Orthorhombic GaAlTe3 from first principles

GaAlTe3 was derived from GaAlS3 (Cmc21) by replacing S by Te.

How was it computed?
We optimised the atoms and lattice with plane-wave r2SCAN+D3(BJ) in VASP, keeping the symmetry. We then ran the hybrid HSE06+D3(BJ) (VASP) on the result. For comparison we relaxed it with rev-vdW-DF2 (VASP).

Computing times, on virtual CPUs of a shared Intel Xeon server
Method | k-points | One run
r2SCAN+D3(BJ) (VASP) | 6×4×6 | not given
rev-vdW-DF2 (VASP) | 6×4×6 | not given
r2SCAN+D3(BJ) (GPAW) | 6×4×6 | 11 min on 8 CPUs
HSE06+D3(BJ) (VASP) | 3×2×3 | not given
HSE12 (VASP) | 3×2×3 | not given
One run is the wall time to compute the 10-atom cell from scratch, at fixed geometry with those k-points, plus any analysis of its bands, orbitals and charges, which differs between methods.

Spin-orbit coupling is left out of the properties listed below, though the crystal holds Te. Optical values are for the mean permittivity over polarisations, from direct transitions, broadened by 0.1 eV or more, and lack excitons, local fields and phonons. They have a k-mesh of their own (8×6×8), which can leave them a few per cent off. For HSE06+D3(BJ) they come from the transitions of r2SCAN+D3(BJ), all moved by the difference between the direct gaps, which can jump by a few tenths of an eV where that gap changes its k-point or its bands. The onset of absorption is not the band gap. In tests on known crystals, it was typically 23% too low in PBEsol and 8% too low in r2SCAN, but 9% too high with the hybrid HSE06. In tests on transparent crystals, the index at 589 nm was typically 11% too high in PBEsol and 6% too high in r2SCAN, and 3 or 4% off with the hybrid HSE06.

Where are the atoms?
The crystal is orthorhombic (Cmc21). Its primitive cell in extended XYZ format, in Å:
10
Lattice="0 -4.1073 0 -6.724 0 0 0 -2.0536 -10.5959" pbc="T T T"
Al -3.787 -2.054 -3.565
Al -0.425 -4.107 -7.031
Te -5.891 -2.054 -8.346
Te -2.529 -4.107 -2.25
Te -1.978 -2.054 -5.751
Te -5.34 -4.107 -4.845
Te -5.584 -2.054 -1.375
Te -2.222 -4.107 -9.22
Ga -3.339 -2.054 -8.015
Ga -6.701 -4.107 -2.581

What does the calculation predict?
Property | r2SCAN+D3(BJ) | HSE06+D3(BJ) | rev-vdW-DF2
Band gap (eV) | 1.08 | 1.40 | 0.65
Formation energy (eV/atom) | −0.417 | n/a | −0.335
Volume per atom (Å³) | 29.26 | n/a | 29.49
Onset of strong absorption (10 per μm), in eV | 2.18 | 2.49 | 1.70
Reflectance at 589 nm (%) | 35.3 | 32.0 | 42.1
Refractive index at 589 nm | 3.89 | 3.59 | 4.42

In r2SCAN+D3(BJ) the gap is nearly direct; the valence edge is mainly Te p; the conduction edge is mainly Ga s and Te p.

What is known of its stability?
At 0 K, the machine-learned potential MACE-MPA-0+D3(BJ) finds no imaginary vibration in a supercell of 80 atoms.